Crystal record: MoMn2Al5 (I4/mmm)

This crystal was modelled from VMn2Al5 (I4/mmm) by replacing V by Mo.

The geometry is from PBEsol (our DFT code, 420 eV cutoff) under symmetry constraints. Single-point runs followed with v2-sregTM (VASP). Values from the hybrid HSE06 (our DFT code) and the machine-learned potential SevenNet-l3i5 follow a separate relaxation.

Computing times, on virtual CPUs of a shared Intel Xeon server
Method | k-points | One run
PBEsol (our DFT code) | 10×10×10 | 2.4 min on 1 CPU
v2-sregTM (VASP) | 10×10×10 | not given
r2SCAN (VASP) | 10×10×10 | not given
HSE06 (our DFT code) | 8×8×8 | 74 s on 12 CPUs
SevenNet-l3i5 | n/a | 1.4 s on 1 CPU
PBEsol+DMFT (w2dynamics) | 10×10×10 | not given
One run is the wall time to compute the 8-atom cell from scratch, at fixed geometry with those k-points, plus any analysis of its bands, orbitals and charges, which differs between methods. DMFT's k-points and times are for primitive cells, which can have fewer atoms, and one run covers its bands and all the iterations of its loop.

The formation energy's elemental references include antiferromagnetic fcc Mn. HSE06 tends to make a metal's bands too wide and its moments too large, so a GGA is often nearer to measurement. v2-sregTM is a simplified and regularised form of Tao and Mo's meta-GGA. The density of states is a broadened average over interpolated bands, and can be 20% or more from the value at the Fermi level itself. The spins were started parallel, and another order may lie lower.

{"space_group": "I4/mmm (No. 139)", "abc_angstrom": [3.802, 3.802, 15.229], "angles": [90, 90, 90], "sites": [["Al", "2b", 0, 0, 0.5], ["Al", "8g", 0, 0.5, 0.1378], ["Mo", "2a", 0, 0, 0], ["Mn", "4e", 0, 0, 0.2493]]}

Property | Method and value
Formation energy (eV/atom) | PBEsol gives −0.231, SevenNet-l3i5 gives −0.323
Spin moment per atom (μB) | PBEsol gives 0.50, HSE06 gives 0.85, v2-sregTM gives 0.53
Volume per atom (Å³) | PBEsol gives 13.76, SevenNet-l3i5 gives 13.94
Bulk modulus (GPa) | SevenNet-l3i5 gives 142
Density of states at E_F (states/eV per atom) | PBEsol gives 0.60, HSE06 gives 0.30, v2-sregTM gives 0.51

It has no band gap in PBEsol, and the states at the Fermi level are mainly Mn d and Mo d. It has none in HSE06 either. Dynamical mean-field theory (PBEsol+DMFT in w2dynamics; U = 6 eV and J = 0.76 eV on Mn d; U = 3.2 eV and J = 0.53 eV on Mo d) describes the paramagnet at 600 K. Such results depend on U and J. The paramagnet is a bad metal, in which d electrons of Mn scatter too strongly to form quasiparticles, so it has no mass enhancement. It has unscreened d moments of up to 2.0 μB.

At 0 K, SevenNet-l3i5 finds no imaginary vibration in a supercell of 32 atoms.